Orthorhombic SmV6In2Ga4 from first principles

The starting structure is that of HoFe6Ga6 (Immm), with Ho replaced by Sm, Fe replaced by V, and the Ga on one of its sites replaced by In.

VASP relaxed the atoms and the lattice in PBE, with PBE PAW potentials (V_pv, Ga_d, In_d, Sm_3), a 520 eV cutoff, Gaussian smearing of 0.1 eV and 5×3×3 k-points along the computed cell's own vectors. The spins are collinear and spin–orbit coupling is left out, so no moment has an orbital part. An atom's moment is the part within a sphere round it, so the atoms' moments needn't add up to the cell's. In a test, such moments on V to Ni lay typically 0.2 to 0.4 μB from measured ordered moments. In a test, a search of spin orders like the one below ended with antiparallel spins for three in four known antiferromagnets, and with parallel ones for seven in eight ferromagnets.

Computing times, on virtual CPUs of a shared server
Method | k-points | Work | Runs | Total CPU time
PBE (VASP) | 5×3×3 | 1 cell of 26 atoms, relaxed | 9 | 13 h
A total includes any relaxation, mostly from another method's geometry, and further runs for band edges, spin states, other properties or references, whose cells and meshes can differ.

The 4f electrons of Sm are frozen in the core, as in Sm³⁺, so no computed moment includes theirs. By Hund's rules the free ion has 0.71 μB, from spin and orbit together, and a crystal's field can lower that. The PBE formation energy is against the pure elements, each relaxed by the same method, and has no fitted corrections. In a test on known compounds, such values lay typically 0.05 eV per atom from measured enthalpies, and over 0.18 in one case of ten. It doesn't show whether the crystal is stable against other compounds.

The crystal is orthorhombic (Immm). Its 26-atom cell in JSON:
{"lattice_angstrom": [[-5.4173, 0.0, 0.0], [0.0, 0.0, 8.7616], [0.0, 9.5195, 0.0]], "species": ["V", "V", "V", "V", "V", "V", "V", "V", "V", "V", "V", "V", "Ga", "Ga", "Ga", "Ga", "Ga", "Ga", "Ga", "Ga", "In", "In", "In", "In", "Sm", "Sm"], "fractional": [[0.75, 0.75, 0.25], [0.75, 0.25, 0.75], [0.25, 0.25, 0.25], [0.75, 0.25, 0.25], [0.0, 0.5, 0.2493], [0.5, 0.0, 0.2507], [0.25, 0.25, 0.75], [0.25, 0.75, 0.25], [0.75, 0.75, 0.75], [0.25, 0.75, 0.75], [0.5, 0.0, 0.7493], [0.0, 0.5, 0.7507], [0.0, 0.6521, 0.0], [0.0, 0.3479, 0.0], [0.0, 0.0, 0.3091], [0.0, 0.0, 0.6909], [0.5, 0.1521, 0.5], [0.5, 0.8479, 0.5], [0.5, 0.5, 0.8091], [0.5, 0.5, 0.1909], [0.0, 0.3012, 0.5], [0.5, 0.1988, 0.0], [0.5, 0.8012, 0.0], [0.0, 0.6988, 0.5], [0.0, 0.0, 0.0], [0.5, 0.5, 0.5]]}

Spin moments in μB, without the 4f electrons of Sm, in the same order of atoms:
PBE: 0.43 −0.43 0.43 0.43 −0.71 −0.71 −0.43 0.43 −0.43 −0.43 0.71 0.71 0.00 0.00 0.00 0.00 0.00 0.00 0.00 0.00 0.00 0.00 0.00 0.00 0.00 0.00

Net spin moment of the 26-atom cell, without the 4f electrons of Sm: PBE gives 0.00 μB
Formation energy: PBE gives −0.112 eV/atom
Volume: PBE gives 17.38 Å³ per atom

In PBE the state given has antiparallel spins that cancel, and no gap or one of under 0.1 eV. Its spins started with sizes of 2.5 μB on V. The cell was doubled to hold this order. The crystal was first relaxed from a start with parallel spins, and two other patterns of signs were then tried at that geometry. The lower lay 4 meV per atom of V below the first state, so it was relaxed in its turn and is the one given. The first had no atom with a moment of 0.1 μB or more, with a net moment of 0.00 μB for this cell. So small a difference leaves the true order open. The relaxation kept the symmetry of the atoms and their starting spins. Any distortions of under 0.02 Å were then averaged out.